Crystal record: TmFe2Ni (P63/mmc)

The starting structure is that of CeNi3 (P63/mmc), with Ce replaced by Tm, and the Ni on one of its sites replaced by Fe.

VASP relaxed the atoms and the lattice in PBE, with PBE PAW potentials (Fe_pv, Ni_pv, Tm_3), a 520 eV cutoff, Gaussian smearing of 0.1 eV and 6×6×2 k-points along the computed cell's own vectors. The spins are collinear and spin–orbit coupling is left out, so no moment has an orbital part. An atom's moment is the part within a sphere round it, so the atoms' moments needn't add up to the cell's. In a test, such moments on V to Ni lay typically 0.2 to 0.4 μB from measured ordered moments.

Computing times, on virtual CPUs of a shared Intel Xeon server
Method | k-points | Work | Runs | Total CPU time
PBE (VASP) | 6×6×2 | 1 cell of 24 atoms, relaxed | 2 | 3 h
A total includes any relaxation, mostly from another method's geometry, and further runs for band edges, spin states, other properties or references, whose cells and meshes can differ.

The 4f electrons of Tm are frozen in the core, as in Tm³⁺, so no computed moment includes theirs. By Hund's rules the free ion has 7 μB, from spin and orbit together, and a crystal's field can lower that. The PBE formation energy is against the pure elements, each relaxed by the same method, and has no fitted corrections. In a test on known compounds, such values lay typically 0.05 eV per atom from measured enthalpies, and over 0.18 in one case of ten. It doesn't show whether the crystal is stable against other compounds.

Property | Method and value
Net spin moment of the 24-atom cell, without the 4f electrons of Tm | PBE gives 27.16 μB
Formation energy | PBE gives −0.191 eV/atom
Volume | PBE gives 14.74 Å³ per atom

In PBE the state given has antiparallel spins that don't cancel, and no gap or one of under 0.1 eV. Its spins started with sizes of 3 μB on Fe and 1.5 μB on Ni. The crystal was relaxed from a start with parallel spins. No other order was tried, so the true one is left open. The relaxation kept the symmetry of the atoms and their starting spins. Any distortions of under 0.02 Å were then averaged out.

The crystal is hexagonal (P63/mmc). Its 24-atom cell in POSCAR format:
TmFe2Ni
1.0
4.9666 0 0
-2.4833 4.3012 0
0 0 16.5636
Fe Ni Tm
12 6 6
Direct
0.8326 0.1674 0.3731
0.1674 0.8326 0.8731
0.8326 0.6653 0.1269
0.1674 0.3347 0.6269
0.6653 0.8326 0.8731
0.8326 0.6653 0.3731
0.1674 0.3347 0.8731
0.3347 0.1674 0.1269
0.8326 0.1674 0.1269
0.6653 0.8326 0.6269
0.3347 0.1674 0.3731
0.1674 0.8326 0.6269
0 0 0.5
0.6667 0.3333 0.25
0 0 0.75
0 0 0
0.3333 0.6667 0.75
0 0 0.25
0.3333 0.6667 0.4625
0.6667 0.3333 0.9625
0.6667 0.3333 0.5375
0.3333 0.6667 0.0375
0.3333 0.6667 0.25
0.6667 0.3333 0.75

Spin moments in μB, without the 4f electrons of Tm, in the same order of atoms:
PBE: 2.26 2.26 2.26 2.26 2.26 2.26 2.26 2.26 2.26 2.26 2.26 2.26 0.54 0.50 0.52 0.54 0.50 0.52 −0.50 −0.50 −0.50 −0.50 −0.38 −0.38